Relaxed structures: HgCd3S2Se2

In HgCd3S2Se2, one Cd atom in 12 (next to 4 Se) was replaced by Cu or Ga. All runs used one cell of 32 atoms, in which the atoms and the lattice relaxed.

HgCd3S2Se2 (P3m1), relaxed in revTPSS (VASP):
{"group": "P3m1", "cell": {"a": 4.282, "c": 13.926}, "sites": [["Cd", "1b", "1/3", "2/3", 0.0097], ["Cd", "1b", "1/3", "2/3", 0.4919], ["Cd", "1c", "2/3", "1/3", 0.7501], ["Hg", "1a", 0, 0, 0.2499], ["S", "1a", 0, 0, 0.0638], ["S", "1b", "1/3", "2/3", 0.308], ["Se", "1b", "1/3", "2/3", 0.8178], ["Se", "1c", "2/3", "1/3", 0.5589]]}

Cu substituting for Cd (next to 4 Se) in HgCd3S2Se2 (P3m1), 1 in 12, spin-polarized, relaxed in PBEsol (VASP):
{"group": "P3m1", "cell": {"a": 8.371, "c": 13.767}, "sites": [["Cd", "1b", "1/3", "2/3", 0.5083], ["Cd", "1b", "1/3", "2/3", 0.9896], ["Cd", "3d", 0.3243, 0.1621, 0.5068], ["Cd", "3d", 0.3322, 0.1661, 0.996], ["Cd", "3d", 0.5022, 0.0043, 0.2486], ["Cu", "1a", 0, 0, 0.2487], ["Hg", "1c", "2/3", "1/3", 0.7523], ["Hg", "3d", 0.1662, 0.3324, 0.751], ["S", "1b", "1/3", "2/3", 0.6915], ["S", "1c", "2/3", "1/3", 0.9386], ["S", "3d", 0.1661, 0.3321, 0.9359], ["S", "3d", 0.3332, 0.1666, 0.69], ["Se", "1a", 0, 0, 0.4236], ["Se", "1b", "1/3", "2/3", 0.181], ["Se", "3d", 0.3094, 0.1547, 0.1875], ["Se", "3d", 0.5007, 0.0014, 0.4396]]}

Ga substituting for Cd (next to 4 Se) in HgCd3S2Se2 (P3m1), 1 in 12, relaxed in PBEsol (VASP):
{"group": "P3m1", "cell": {"a": 8.45, "c": 13.774}, "sites": [["Cd", "1b", "1/3", "2/3", 0.514], ["Cd", "1b", "1/3", "2/3", 0.9849], ["Cd", "3d", 0.0047, 0.5024, 0.2518], ["Cd", "3d", 0.3309, 0.1655, 0.99], ["Cd", "3d", 0.3326, 0.1663, 0.5082], ["Ga", "1a", 0, 0, 0.2487], ["Hg", "1c", "2/3", "1/3", 0.7507], ["Hg", "3d", 0.1654, 0.3308, 0.7477], ["S", "1b", "1/3", "2/3", 0.6957], ["S", "1c", "2/3", "1/3", 0.9407], ["S", "3d", 0.1661, 0.3322, 0.9358], ["S", "3d", 0.3331, 0.1666, 0.6907], ["Se", "1a", 0, 0, 0.429], ["Se", "1b", "1/3", "2/3", 0.1781], ["Se", "3d", 0.0019, 0.501, 0.4416], ["Se", "3d", 0.3178, 0.1589, 0.1868]]}

Ga substituting for Cd (next to 4 Se) in HgCd3S2Se2 (P3m1), 1 in 12, relaxed in revTPSS (VASP):
{"group": "P3m1", "cell": {"a": 8.557, "c": 13.896}, "sites": [["Cd", "1b", "1/3", "2/3", 0.5142], ["Cd", "1b", "1/3", "2/3", 0.9837], ["Cd", "3d", 0.0057, 0.5029, 0.2515], ["Cd", "3d", 0.3301, 0.165, 0.9905], ["Cd", "3d", 0.3332, 0.1666, 0.507], ["Ga", "1a", 0, 0, 0.2491], ["Hg", "1c", "2/3", "1/3", 0.752], ["Hg", "3d", 0.1649, 0.3298, 0.7468], ["S", "1b", "1/3", "2/3", 0.6963], ["S", "1c", "2/3", "1/3", 0.9429], ["S", "3d", 0.1659, 0.3318, 0.9363], ["S", "3d", 0.3337, 0.1668, 0.6901], ["Se", "1a", 0, 0, 0.4282], ["Se", "1b", "1/3", "2/3", 0.1777], ["Se", "3d", 0.0025, 0.5013, 0.4415], ["Se", "3d", 0.3156, 0.1578, 0.1882]]}
